BaCaAu2Bi2 (P-3m1)

This crystal was derived from BaCaAu2Sb2 (P-3m1) by replacing Sb by Bi.

The geometry is from r2SCAN (our DFT code, 500 eV cutoff) under symmetry constraints. Values from the hybrid HSE06 (our DFT code), PBEsol (our DFT code) and the machine-learned potential PET-MAD-S 1.6 follow a separate relaxation.

Computing times, on virtual CPUs of a shared AMD EPYC server
Method | k-points | One run
r2SCAN (our DFT code) | 10×10×5 | 84 s on 1 CPU
r2SCAN (VASP) | 10×10×5 | not given
PBEsol (our DFT code) | 10×10×5 | 46 s on 1 CPU
revTPSS (VASP) | 10×10×5 | not given
mTASK (VASP) | 10×10×5 | not given
HSE06 (our DFT code) | 10×10×5 | 52 s on 12 CPUs
B1WC (VASP) | 4×4×2 | not given
PET-MAD-S 1.6 | n/a | under 1 s on 1 CPU
One run is the wall time to compute the 6-atom cell from scratch, at fixed geometry with those k-points, plus any analysis of its bands, orbitals and charges, which differs between methods. Semilocal runs correct the energies, forces and stresses of B1WC (VASP) for a coarse k-mesh, and a single run's time leaves them out.

data_BaCaAu2Bi2
_symmetry_space_group_name_H-M 'P-3m1'
_symmetry_Int_Tables_number 164
_cell_length_a 4.851
_cell_length_b 4.851
_cell_length_c 8.76
_cell_angle_alpha 90
_cell_angle_beta 90
_cell_angle_gamma 120
loop_
_atom_site_label
_atom_site_fract_x
_atom_site_fract_y
_atom_site_fract_z
Ca1 0 0 0.5
Bi1 0.6667 0.3333 0.2606
Ba1 0 0 0
Au1 0.3333 0.6667 0.3

Property | r2SCAN | HSE06 | PBEsol | PET-MAD-S 1.6
Formation energy (eV/atom) | −0.843 | −0.820 | −0.743 | −0.853
Volume per atom (Å³) | 29.76 | 29.78 | 28.41 | 29.88
Bulk modulus (GPa) | n/a | 44 | 47 | 47
Shear modulus (GPa) | n/a | 25 | 24 | 23
Debye temperature from elasticity (K) | n/a | 175 | 171 | 171
Highest TO phonon at Γ (cm⁻¹) | 173 | 176 | 176 | 168

It has no band gap in r2SCAN. It has none in HSE06 either.

At 0 K, r2SCAN finds no imaginary vibration at the zone centre.